Relaxed structures: Ni3AgCu2Sn2

Biaxial strain was applied to Ni3AgCu2Sn2 in the (001) plane. Positive strain is tensile. Indices refer to the conventional cell of the ordered crystal (Pmm2). The atoms and the rest of the lattice relaxed, so that the only stress is the imposed one.

Ni3AgCu2Sn2 (Pmm2), +1.2% biaxial strain in the (001) plane, relaxed in PBE (VASP):
{"group": "Pmm2", "cell": {"a": 4.407, "b": 5.789, "c": 4.593}, "sites": [["Ag", "1c", 0.5, 0, 0.2988], ["Cu", "2h", 0.5, 0.2687, 0.8236], ["Ni", "1b", 0, 0.5, 0.6826], ["Ni", "2g", 0, 0.2687, 0.1731], ["Sn", "1a", 0, 0, 0.7015], ["Sn", "1d", 0.5, 0.5, 0.3237]]}

Ni3AgCu2Sn2 (Pmm2), +2.4% biaxial strain in the (001) plane, relaxed in PBE (VASP):
{"group": "Pmm2", "cell": {"a": 4.459, "b": 5.858, "c": 4.528}, "sites": [["Ag", "1c", 0.5, 0, 0.2967], ["Cu", "2h", 0.5, 0.2676, 0.8181], ["Ni", "1b", 0, 0.5, 0.6866], ["Ni", "2g", 0, 0.2692, 0.1789], ["Sn", "1a", 0, 0, 0.7047], ["Sn", "1d", 0.5, 0.5, 0.3178]]}

Ni3AgCu2Sn2 (Pmm2), +3.6% biaxial strain in the (001) plane, relaxed in PBE (VASP):
{"group": "Pmm2", "cell": {"a": 4.512, "b": 5.926, "c": 4.47}, "sites": [["Ag", "1c", 0.5, 0, 0.2947], ["Cu", "2h", 0.5, 0.2665, 0.8131], ["Ni", "1b", 0, 0.5, 0.6905], ["Ni", "2g", 0, 0.2699, 0.1842], ["Sn", "1a", 0, 0, 0.7078], ["Sn", "1d", 0.5, 0.5, 0.3126]]}

Ni3AgCu2Sn2 (Pmm2), +3.6% biaxial strain in the (001) plane, other dimensions held, relaxed in PBE (VASP):
{"group": "Pmm2", "cell": {"a": 4.512, "b": 5.926, "c": 4.661}, "sites": [["Ag", "1c", 0.5, 0, 0.2976], ["Cu", "2h", 0.5, 0.2715, 0.8249], ["Ni", "1b", 0, 0.5, 0.6812], ["Ni", "2g", 0, 0.2732, 0.1709], ["Sn", "1a", 0, 0, 0.7052], ["Sn", "1d", 0.5, 0.5, 0.3246]]}
